Relaxed structures: InN

The outermost plane of In on both faces of a (10-10) film of InN was replaced by B, Al or Ga. The film has 16 atoms in its cell. They relaxed, at the in-plane lattice that an earlier step gave it.

A (10-10) film of InN, about 12 Å thick, relaxed in PBEsol (VASP):
16
Lattice="3.5388 0 0 0 5.716 0 0 0 23.216" pbc="T T F"
N 1.769 3.534 6.484
In 1.769 5.551 6.789
In 0 2.888 7.425
N 0 0.736 7.527
N 0 3.565 9.548
In 0 0.006 9.623
N 1.769 0.721 10.598
In 1.769 2.89 10.553
N 1.769 3.579 12.618
In 1.769 0.032 12.663
In 0 2.864 13.593
N 0 0.707 13.668
N 0 3.594 15.689
In 0 0.03 15.791
In 1.769 2.693 16.427
N 1.769 0.676 16.732

A (10-10) film of InN, about 12 Å thick, with B for the outermost In, relaxed in PBEsol (VASP):
16
Lattice="3.5388 0 0 0 5.716 0 0 0 23.2488" pbc="T T F"
N 1.769 4.113 7.059
B 1.769 5.474 7.155
N 0 0.617 7.433
In 0 2.909 7.535
N 0 3.465 9.637
In 0 5.637 9.558
N 1.769 0.612 10.565
In 1.769 2.78 10.629
In 1.769 5.638 12.62
N 1.769 3.47 12.683
N 0 0.607 13.612
In 0 2.779 13.691
In 0 0.051 15.714
N 0 3.475 15.816
B 1.769 2.616 16.094
N 1.769 1.255 16.19

A (10-10) film of InN, about 12 Å thick, with Al for the outermost In, relaxed in PBEsol (VASP):
16
Lattice="3.5388 0 0 0 5.716 0 0 0 23.2488" pbc="T T F"
N 1.769 3.852 6.862
Al 1.769 5.627 7.062
N 0 0.672 7.415
In 0 2.915 7.485
N 0 3.476 9.639
In 0 5.629 9.604
N 1.769 0.634 10.562
In 1.769 2.803 10.61
In 1.769 5.661 12.639
N 1.769 3.492 12.687
N 0 0.618 13.609
In 0 2.771 13.645
In 0 0.057 15.764
N 0 3.53 15.833
Al 1.769 2.769 16.187
N 1.769 0.994 16.387

A (10-10) film of InN, about 12 Å thick, with Ga for the outermost In, relaxed in PBEsol (VASP):
16
Lattice="3.5388 0 0 0 5.716 0 0 0 23.2488" pbc="T T F"
N 1.769 3.773 6.758
Ga 1.769 5.574 7.02
N 0 0.688 7.459
In 0 2.897 7.47
N 0 3.508 9.611
In 0 5.665 9.615
N 1.769 0.667 10.58
In 1.769 2.837 10.597
N 1.769 3.525 12.669
In 1.769 5.695 12.652
N 0 0.65 13.638
In 0 2.807 13.633
In 0 0.039 15.778
N 0 3.546 15.79
Ga 1.769 2.716 16.229
N 1.769 0.915 16.491
